Relaxed structures: Pb2Sn2S3Te

In Pb2Sn2S3Te, every Pb atom was replaced by Ge, Cd or Hg. Each began in the structure of Pb2Sn2S3Te, and the atoms and the lattice relaxed within its symmetry.

Cd2Sn2S3Te (Pmmm), held on the lattice of Pb2Sn2S3Te, relaxed in PBE (GPAW):
{"group": "Pmmm", "cell": {"a": 4.293, "b": 6.091, "c": 8.609}, "sites": [["Cd", "2q", 0, 0, 0.2727], ["S", "1d", 0.5, 0, 0.5], ["S", "2r", 0, 0.5, 0.2527], ["Sn", "1f", 0.5, 0.5, 0], ["Sn", "1h", 0.5, 0.5, 0.5], ["Te", "1b", 0.5, 0, 0]]}
